Orthorhombic Pd5Te from first principles

The starting structure is a calculated one from the Alexandria database (agm001193187).

The geometry is from r2SCAN (our DFT code, 500 eV cutoff) under symmetry constraints. Single-point runs followed with the hybrid HSE06 (our DFT code). Values from PBEsol (our DFT code) and the machine-learned potential MACE-MPA-0 follow a separate relaxation.

Computing times, on virtual CPUs of a shared AMD EPYC server
Method | k-points | One run
r2SCAN (our DFT code) | 9×9×9 | 61 s on 1 CPU
r2SCAN (VASP) | 9×9×9 | not given
PBEsol (our DFT code) | 9×9×9 | 37 s on 1 CPU
TM (VASP) | 9×9×9 | not given
r2SCAN+SOC (our DFT code) | 9×9×9 | 77 s on 2 CPUs
HSE06 (our DFT code) | 9×9×9 | 41 s on 12 CPUs
MACE-MPA-0 | n/a | under 1 s on 1 CPU
One run is the wall time to compute the 6-atom cell from scratch, at fixed geometry with those k-points, plus any analysis of its bands, orbitals and charges, which differs between methods.

HSE06 tends to make a metal's bands too wide and its moments too large, so a GGA is often nearer to measurement. The density of states is a broadened average over interpolated bands, and can be 20% or more from the value at the Fermi level itself.

The crystal is orthorhombic (Cmmm). Its primitive cell in POSCAR format:
Pd5Te
1.0
2.0675 -5.7182 0
2.0675 5.7182 0
0 0 4.0592
Pd Te
5 1
Direct
0 0 0
0.666 0.334 0
0.334 0.666 0
0.8317 0.1683 0.5
0.1683 0.8317 0.5
0.5 0.5 0.5

Property | r2SCAN | HSE06 | PBEsol | MACE-MPA-0
Formation energy (eV/atom) | −0.169 | n/a | −0.185 | −0.187
Volume per atom (Å³) | 16.00 | n/a | 15.57 | 16.37
Bulk modulus (GPa) | n/a | n/a | 179 | 139
Density of states at E_F (states/eV per atom) | 0.65 | 0.46 | 0.71 | n/a
Shear modulus (GPa) | n/a | n/a | 40 | 27
Debye temperature from elasticity (K) | n/a | n/a | 250 | 208
Highest phonon at Γ (cm⁻¹) | n/a | n/a | 199 | 170

It has no band gap in r2SCAN, and the states at the Fermi level are mainly Pd d. It has none in HSE06 either.

At 0 K, PBEsol finds no imaginary vibration at the zone centre.